Relaxed structures: Sc2SeTe2

A uniaxial stress strained a sheet of Sc2SeTe2 in its plane, at right angles to a shortest lattice vector. Positive strain is tensile. The atoms and the rest of the lattice relaxed, so that the only stress is the imposed one.

A sheet of Sc2SeTe2, +1% uniaxial strain in its plane, at right angles to a shortest lattice vector, relaxed in PBE (GPAW):
5
Lattice="3.5528 -2.0262 0 0 4.0524 0 0 0 20.2502" pbc="T T F"
Se 1.175 2.026 6.804
Sc 2.369 0 8.009
Te 3.551 2.026 9.977
Sc 1.184 2.026 11.911
Te 2.378 0 13.481

A sheet of Sc2SeTe2, +2% uniaxial strain in its plane, at right angles to a shortest lattice vector, relaxed in PBE (GPAW):
5
Lattice="3.588 -2.0217 0 0 4.0435 0 0 0 20.2502" pbc="T T F"
Se 1.18 2.022 6.818
Sc 2.394 0 8.012
Te 3.584 2.022 9.977
Sc 1.195 2.022 11.907
Te 2.41 0 13.468

A sheet of Sc2SeTe2, +3% uniaxial strain in its plane, at right angles to a shortest lattice vector, relaxed in PBE (GPAW):
5
Lattice="3.6231 -2.0176 0 0 4.0352 0 0 0 20.2502" pbc="T T F"
Se 1.187 2.018 6.831
Sc 2.421 0 8.015
Te 3.616 2.018 9.977
Sc 1.205 2.018 11.903
Te 2.44 0 13.455

A sheet of Sc2SeTe2, +3% uniaxial strain in its plane, at right angles to a shortest lattice vector, other dimensions held, relaxed in PBE (GPAW):
5
Lattice="3.6231 -2.0309 0 0 4.0618 0 0 0 20.2502" pbc="T T F"
Se 1.191 2.031 6.843
Sc 2.42 0 8.018
Te 3.617 2.031 9.977
Sc 1.205 2.031 11.899
Te 2.435 0 13.444
